Relaxed structures: RuNi2Ge

In RuNi2Ge, every Ge atom was replaced by Si, Ga or Sn. Each began in the structure of RuNi2Ge, and the atoms and the lattice relaxed within its symmetry.

RuNi2Ge (Fm-3m), unstable to distortion according to a learned potential, relaxed in PBE (GPAW):
{"group": "Fm-3m", "cell": {"a": 5.848}, "sites": [["Ge", "4b", 0, 0, 0.5], ["Ni", "8c", 0.25, 0.25, 0.25], ["Ru", "4a", 0, 0, 0]]}

RuNi2Si (Fm-3m), held on the lattice of RuNi2Ge, spin-polarized, relaxed in PBE (GPAW):
{"group": "Fm-3m", "cell": {"a": 5.848}, "sites": [["Ni", "8c", 0.25, 0.25, 0.25], ["Ru", "4a", 0, 0, 0], ["Si", "4b", 0, 0, 0.5]]}
